Relaxed structures: PbSnS2

One point defect at a time was put into PbSnS2: S vacancy (site 4 of 4); Sn vacancy (site 1 of 3). The perfect cell has 48 atoms. Its lattice was held, and the atoms relaxed.

A neutral S vacancy (site 4 of 4) in PbSnS2 (C2/m), 48-atom cell, relaxed in r2SCAN:
47
Lattice="0.0004 7.2178 -0.0001 6.2515 3.6093 -0.0003 -2.0829 -1.2026 -27.2314" pbc="T T T"
Sn 2.016 5.976 -27.126
S 2.094 3.697 -25.531
S 0.081 7.182 -25.531
S 4.12 7.19 -25.395
Pb -0.037 4.791 -23.796
Pb 4.151 4.819 -23.804
Pb 2.082 8.404 -23.804
S 2.16 6.059 -22.008
S -0.074 2.46 -21.902
S 4.178 9.533 -21.902
Pb 4.145 7.205 -20.359
Pb 2.057 3.605 -20.255
Pb -0.017 7.196 -20.255
S 1.739 1.426 -18.317
S 4.189 4.402 -18.317
S 0.307 4.989 -18.347
Sn -0.236 2.454 -16.916
Sn 2.196 6.08 -16.907
Sn 4.091 9.395 -16.916
S 2.096 3.633 -15.218
S 0.027 7.217 -15.218
Sn 4.139 4.929 -13.86
Sn 2.171 8.337 -13.86
Sn -0.107 4.75 -13.842
S 0.461 2.166 -12.199
S 4.19 2.926 -12.199
S 1.661 5.771 -12.212
Sn 0.013 0.015 -10.589
Sn 2.103 3.613 -10.589
Sn 4.188 7.23 -10.12
S -0.138 4.732 -8.661
S 4.195 5.011 -8.68
S 2.27 8.345 -8.68
Pb 0.011 2.419 -6.945
Pb 2.109 6.029 -6.945
Pb 4.185 9.627 -6.945
S 4.206 7.24 -5.293
S 2.088 3.634 -5.055
S 0.024 7.209 -5.055
Pb 2.084 1.206 -3.42
Pb 0.013 4.819 -3.434
Pb 4.171 4.811 -3.42
S 0.109 2.333 -1.596
S 4.159 2.537 -1.596
S 2.053 5.997 -1.577
Sn 2.096 3.582 -0.045
Sn 6.234 3.634 -0.045

A neutral S vacancy (site 4 of 4) in PbSnS2 (C2/m), 48-atom cell, relaxed in PBEsol:
47
Lattice="-0.0004 7.1284 0.0001 6.1727 3.5638 0.0002 -2.0581 -1.1883 -26.8966" pbc="T T T"
Sn -2.056 -1.175 -26.883
Sn 0.011 2.371 -26.883
Sn 2.048 5.935 -26.878
S 2.059 3.57 -25.235
S 0.005 7.127 -25.235
S 4.108 7.124 -25.167
Pb 2.055 1.188 -23.484
Pb 4.114 4.75 -23.484
Pb 0.001 4.753 -23.482
S -0.063 2.414 -21.671
S 2.117 5.975 -21.684
S 4.116 9.431 -21.671
Pb 2.052 3.562 -19.969
Pb -0.005 7.124 -19.969
Pb 4.112 7.126 -20.035
S 1.825 1.325 -18.102
S 4.117 4.482 -18.102
S 0.222 4.881 -18.11
Sn -0.092 2.413 -16.598
Sn 2.131 5.982 -16.604
Sn 4.101 9.406 -16.598
S 2.056 3.568 -15.045
S 0.002 7.125 -15.045
Sn -0.131 4.677 -13.563
Sn 4.117 4.897 -13.576
Sn 2.184 8.246 -13.576
S 0.311 2.199 -12.05
S 4.118 2.734 -12.05
S 1.754 5.765 -12.048
Sn 0.002 0.002 -10.344
Sn 2.06 3.565 -10.344
Sn 4.115 7.129 -10.177
S -0.099 4.695 -8.686
S 4.118 4.874 -8.69
S 2.165 8.258 -8.69
Pb 0.01 2.371 -6.875
Pb 4.116 2.387 -6.875
Pb 2.047 5.934 -6.876
S 4.12 7.131 -5.21
S 2.056 3.567 -5.116
S 0.001 7.126 -5.116
Pb 2.056 1.189 -3.385
Pb 4.115 4.75 -3.385
Pb 0.005 4.755 -3.381
S 0.01 2.363 -1.611
S 4.109 2.392 -1.611
S 2.056 5.939 -1.61

A neutral Sn vacancy (site 1 of 3) in PbSnS2 (C2/m), 48-atom cell, relaxed in r2SCAN:
{"group": "C2/m", "cell": {"a": 7.219, "b": 12.501, "c": 27.337, "beta": 95.05}, "sites": [["Pb", "4i", 0.1305, 0.5, 0.8805], ["Pb", "4i", 0.249, 0.5, 0.2508], ["Pb", "8j", 0.1247, 0.1649, 0.8805], ["Pb", "8j", 0.2494, 0.3327, 0.7492], ["S", "4i", 0.0622, 0.5, 0.6758], ["S", "4i", 0.0661, 0, 0.197], ["S", "4i", 0.1706, 0.5, 0.062], ["S", "4i", 0.1892, 0, 0.5582], ["S", "8j", 0.0565, 0.1642, 0.6759], ["S", "8j", 0.0638, 0.3331, 0.1916], ["S", "8j", 0.1842, 0.3319, 0.5575], ["S", "8j", 0.1959, 0.175, 0.0622], ["Sn", "2d", 0, 0.5, 0.5], ["Sn", "4g", 0, 0.3337, 0], ["Sn", "4h", 0, 0.1678, 0.5], ["Sn", "4i", 0.1244, 0, 0.3783], ["Sn", "8j", 0.1265, 0.334, 0.379]]}

A neutral Sn vacancy (site 1 of 3) in PbSnS2 (C2/m), 48-atom cell, relaxed in PBEsol:
{"group": "C2/m", "cell": {"a": 7.128, "b": 12.347, "c": 27.001, "beta": 95.05}, "sites": [["Pb", "4i", 0.1312, 0.5, 0.8803], ["Pb", "4i", 0.2488, 0.5, 0.2504], ["Pb", "8j", 0.1237, 0.1641, 0.8804], ["Pb", "8j", 0.2489, 0.3327, 0.7495], ["S", "4i", 0.0622, 0.5, 0.6788], ["S", "4i", 0.0648, 0, 0.1943], ["S", "4i", 0.1705, 0.5, 0.0605], ["S", "4i", 0.1858, 0, 0.5591], ["S", "8j", 0.0573, 0.1652, 0.6786], ["S", "8j", 0.0635, 0.333, 0.1894], ["S", "8j", 0.1863, 0.3331, 0.5593], ["S", "8j", 0.1952, 0.1743, 0.0608], ["Sn", "2d", 0, 0.5, 0.5], ["Sn", "4g", 0, 0.3334, 0], ["Sn", "4h", 0, 0.1668, 0.5], ["Sn", "4i", 0.1263, 0, 0.378], ["Sn", "8j", 0.1258, 0.3335, 0.378]]}
